Computed properties of MnFe2PtNi2 (C2/m)

The starting structure is that of NiFe (P4/mmm), with 1/3 of the Fe replaced by Mn and 1/3 of the Ni replaced by Pt in one ordered arrangement.

How was it computed?
We optimised the atoms and lattice with plane-wave PBEsol in GPAW, keeping the symmetry. For comparison we relaxed it with the machine-learned potential PET-OMat-S and r2SCAN (VASP).

Computing times, on virtual CPUs of a shared Intel Xeon server
Method | k-points | One run
PBEsol (GPAW) | 12×12×8 | 8.7 min on 8 CPUs
r2SCAN (VASP) | 12×12×8 | not given
r2SCAN-L (VASP) | 12×12×8 | not given
PET-OMat-S | n/a | under 1 s on 1 CPU
PBEsol+DMFT (w2dynamics) | 10×10×8 | not given
One run is the wall time to compute the 6-atom cell from scratch, at fixed geometry with those k-points, plus any analysis of its bands, orbitals and charges, which differs between methods. DMFT's k-points and times are for primitive cells, which can have fewer atoms, and one run covers its bands and all the iterations of its loop.

The formation energy's elemental references include antiferromagnetic fcc Mn. Bulk MnFe2PtNi2 was computed with parallel spins. At its relaxed geometry under PBEsol, one antiparallel start ends about 50 meV per magnetic atom higher, and no other order was tried.

What does the calculation predict?
Property | PBEsol | PET-OMat-S | r2SCAN
Formation energy (eV/atom) | −0.057 | −0.118 | −0.218
Spin moment per atom (μB) | 1.63 | n/a | 1.92
Volume per atom (Å³) | 11.95 | 12.36 | 12.56
Bulk modulus (GPa) | n/a | 116 | n/a

It has no band gap in PBEsol, and the states at the Fermi level are mainly Fe d, Ni d and Mn d. Dynamical mean-field theory (PBEsol+DMFT in w2dynamics; U = 6.6 eV and J = 0.82 eV on Fe d; U = 6 eV and J = 0.76 eV on Mn d; U = 8.5 eV and J = 0.93 eV on Ni d) describes the paramagnet at 600 K. Such results depend on U and J. The paramagnet is a bad metal, in which d electrons of Mn and Fe scatter too strongly to form quasiparticles, so it has no mass enhancement. It has unscreened d moments of up to 3.4 μB.

What is known of its stability?
At 0 K, PET-OMat-S finds no imaginary vibration in a supercell of 48 atoms.

Where are the atoms?
The crystal is monoclinic (C2/m). Its primitive cell in POSCAR format:
MnFe2PtNi2
1.0
4.0774 -1.8074 0.002
4.0774 1.8074 0.002
-1.6041 0 4.8642
Mn Fe Ni Pt
1 2 2 1
Direct
0 0 0
0.3279 0.3279 0.6666
0.6721 0.6721 0.3334
0.669 0.669 0.8417
0.331 0.331 0.1583
0 0 0.5